Relaxed structures: Ag2V3S6Te

Films of Ag2V3S6Te with (10-10) faces were cut to different thicknesses. Each has the bulk's composition, and bare surfaces. The in-plane lattice was held at the bulk's, and all atoms relaxed.

Ag2V3S6Te (P-62m), relaxed in r2SCAN:
{"group": "P-62m", "cell": {"a": 5.531, "c": 8.043}, "sites": [["Ag", "2c", "1/3", "2/3", 0], ["S", "2e", 0, 0, 0.3277], ["S", "4h", "1/3", "2/3", 0.3178], ["Te", "1a", 0, 0, 0], ["V", "3g", 0, 0.3406, 0.5]]}

Ag2V3S6Te (P-62m), relaxed in PBEsol:
{"group": "P-62m", "cell": {"a": 5.424, "c": 7.979}, "sites": [["Ag", "2c", "1/3", "2/3", 0], ["S", "2e", 0, 0, 0.3266], ["S", "4h", "1/3", "2/3", 0.3148], ["Te", "1a", 0, 0, 0], ["V", "3g", 0, 0.3415, 0.5]]}

The (10-10) surface of Ag2V3S6Te (P-62m), 4.7 Å film, relaxed in r2SCAN:
12
Lattice="5.5305 0 0 0 8.0438 0 0 0 16.2078" pbc="T T F"
S 0.008 2.383 6.311
S 0.008 5.661 6.311
Ag 5.243 0 6.713
V 4.2 4.022 6.79
Te 2.658 0 8.104
S 2.707 2.659 8.104
V 0.665 4.022 8.104
S 2.707 5.385 8.104
V 4.2 4.022 9.418
Ag 5.243 0 9.495
S 0.008 2.383 9.896
S 0.008 5.661 9.896

The (10-10) surface of Ag2V3S6Te (P-62m), 4.7 Å film, relaxed in PBEsol:
12
Lattice="5.4237 0 0 0 7.9794 0 0 0 16.2078" pbc="T T F"
S 0.007 2.355 6.353
S 0.007 5.624 6.353
Ag 5.189 0 6.735
V 4.08 3.99 6.798
Te 2.597 0 8.104
S 2.645 2.628 8.104
V 0.664 3.99 8.104
S 2.645 5.351 8.104
V 4.08 3.99 9.41
Ag 5.189 0 9.473
S 0.007 2.355 9.855
S 0.007 5.624 9.855

The (10-10) surface of Ag2V3S6Te (P-62m), 9.4 Å film, relaxed in r2SCAN:
24
Lattice="5.5305 0 0 0 8.0438 0 0 0 20.905" pbc="T T F"
S 5.507 2.372 6.334
S 5.507 5.672 6.334
V 4.156 4.022 6.773
Ag 5.362 0 7.062
S 2.693 2.63 8
V 0.788 4.022 8
S 2.693 5.414 8
Te 2.665 0 8.09
V 3.682 4.022 9.641
S 5.518 2.576 9.683
S 5.518 5.468 9.683
Ag 0.157 0 9.951
Ag 2.922 0 10.954
S 2.752 2.576 11.222
S 2.752 5.468 11.222
V 0.916 4.022 11.264
Te 5.43 0 12.815
S 5.458 2.63 12.904
V 3.553 4.022 12.905
S 5.458 5.414 12.904
Ag 2.597 0 13.843
V 1.391 4.022 14.132
S 2.741 2.372 14.571
S 2.741 5.672 14.571

The (10-10) surface of Ag2V3S6Te (P-62m), 9.4 Å film, relaxed in PBEsol:
24
Lattice="5.4237 0 0 0 7.9794 0 0 0 20.905" pbc="T T F"
S 5.407 2.355 6.437
S 5.407 5.624 6.437
V 4 3.99 6.791
Ag 5.276 0 7.093
S 2.652 2.598 8.05
V 0.789 3.99 8.046
S 2.652 5.381 8.05
Te 2.627 0 8.149
S 5.419 2.536 9.689
V 3.62 3.99 9.661
S 5.419 5.443 9.689
Ag 0.121 0 9.936
Ag 2.832 0 10.969
S 2.707 2.536 11.216
V 0.908 3.99 11.244
S 2.707 5.443 11.216
Te 5.339 0 12.756
S 5.364 2.598 12.855
V 3.501 3.99 12.859
S 5.364 5.381 12.855
Ag 2.564 0 13.812
V 1.288 3.99 14.114
S 2.696 2.355 14.468
S 2.696 5.624 14.468

The (10-10) surface of Ag2V3S6Te (P-62m), 14.1 Å film, relaxed in r2SCAN:
36
Lattice="5.5305 0 0 0 8.0438 0 0 0 25.6021" pbc="T T F"
S 5.502 2.373 6.289
S 5.502 5.67 6.289
V 4.166 4.022 6.745
Ag 5.359 0 6.985
S 2.692 2.629 7.968
V 0.772 4.022 7.984
S 2.692 5.415 7.968
Te 2.671 0 8.07
S 5.516 2.56 9.638
V 3.699 4.022 9.621
S 5.516 5.484 9.638
Ag 0.105 0 9.858
Ag 2.845 0 11.134
S 2.766 2.554 11.195
V 0.939 4.022 11.167
S 2.766 5.49 11.195
Te 5.524 0 12.801
S 5.519 2.642 12.801
V 3.623 4.022 12.801
S 5.519 5.402 12.801
S 2.766 2.554 14.407
V 0.939 4.022 14.435
S 2.766 5.49 14.407
Ag 2.845 0 14.468
Ag 0.105 0 15.744
S 5.516 2.56 15.964
V 3.699 4.022 15.981
S 5.516 5.484 15.964
Te 2.671 0 17.532
S 2.692 2.629 17.634
V 0.772 4.022 17.618
S 2.692 5.415 17.634
Ag 5.359 0 18.617
V 4.166 4.022 18.857
S 5.502 2.373 19.313
S 5.502 5.67 19.313

The (10-10) surface of Ag2V3S6Te (P-62m), 14.1 Å film, relaxed in PBEsol:
36
Lattice="5.4237 0 0 0 7.9794 0 0 0 25.6021" pbc="T T F"
S 5.401 2.353 6.442
S 5.401 5.627 6.442
V 4.013 3.99 6.817
Ag 5.271 0 7.083
S 2.647 2.594 8.06
V 0.776 3.99 8.067
S 2.647 5.385 8.06
Te 2.629 0 8.188
S 5.417 2.52 9.688
V 3.637 3.99 9.672
S 5.417 5.459 9.688
Ag 0.046 0 9.916
Ag 2.74 0 11.216
S 2.728 2.514 11.224
V 0.941 3.99 11.187
S 2.728 5.465 11.224
Te 0.012 0 12.801
S 0.01 2.617 12.801
V 3.565 3.99 12.801
S 0.01 5.362 12.801
Ag 2.74 0 14.386
S 2.728 2.514 14.378
V 0.941 3.99 14.415
S 2.728 5.465 14.378
Ag 0.046 0 15.686
S 5.417 2.52 15.914
V 3.637 3.99 15.931
S 5.417 5.459 15.914
Te 2.629 0 17.414
S 2.647 2.594 17.542
V 0.776 3.99 17.535
S 2.647 5.385 17.542
Ag 5.271 0 18.519
V 4.013 3.99 18.786
S 5.401 2.353 19.16
S 5.401 5.627 19.16
